Monoclinic FeCoB2 from first principles

The starting structure is that of FeB (Pnma), with 1/2 of the Fe replaced by Co in one ordered arrangement.

We optimised the atoms and lattice with plane-wave PBE, keeping the symmetry. We then ran r2SCAN on the result. For comparison we relaxed it with the machine-learned potential PET-OMat-S.

Computing times, on virtual CPUs of a shared Intel Xeon (Granite Rapids) server
Method | k-points | One run
PBE | 10×13×8 | 58 s on 12 CPUs
r2SCAN | 10×13×8 | 2 min on 8 CPUs
PET-OMat-S | n/a | 1.5 s on 1 CPU
One run is the wall time to compute the 8-atom cell from scratch, at fixed geometry with those k-points, plus any analysis of its bands, orbitals and charges, which differs between methods.

The density of states is a broadened average over interpolated bands, and can be 20% or more from the value at the Fermi level itself. Bulk FeCoB2 was computed with parallel spins. At its relaxed geometry under PBE, the lower of two antiparallel starts ends within 15 meV per magnetic atom, so the true order is left open.

The crystal is monoclinic (P21/m). Its primitive cell in extended XYZ format, in Å:
8
Lattice="3.956 0 0.0237 0 3.0103 0 0.0316 0 5.2723" pbc="T T T"
B 3.491 2.258 0.214
B 0.497 0.753 5.082
B 1.513 0.753 2.477
B 2.474 2.258 2.819
Fe 1.491 2.258 0.947
Fe 2.496 0.753 4.349
Co 3.48 0.753 1.72
Co 0.508 2.258 3.576

At 0 K, PET-OMat-S finds no imaginary vibration in a supercell of 64 atoms.

Property | PBE | PET-OMat-S | r2SCAN
Formation energy (eV/atom) | −0.367 | −0.361 | n/a
Spin moment per atom (μB) | 0.27 | n/a | 0.31
Volume per atom (Å³) | 7.85 | 7.85 | n/a
Bulk modulus (GPa) | n/a | 280 | n/a
Density of states at E_F (states/eV per atom) | 0.65 | n/a | 0.47

It has no band gap in PBE, and the states at the Fermi level are mainly Fe d and Co d.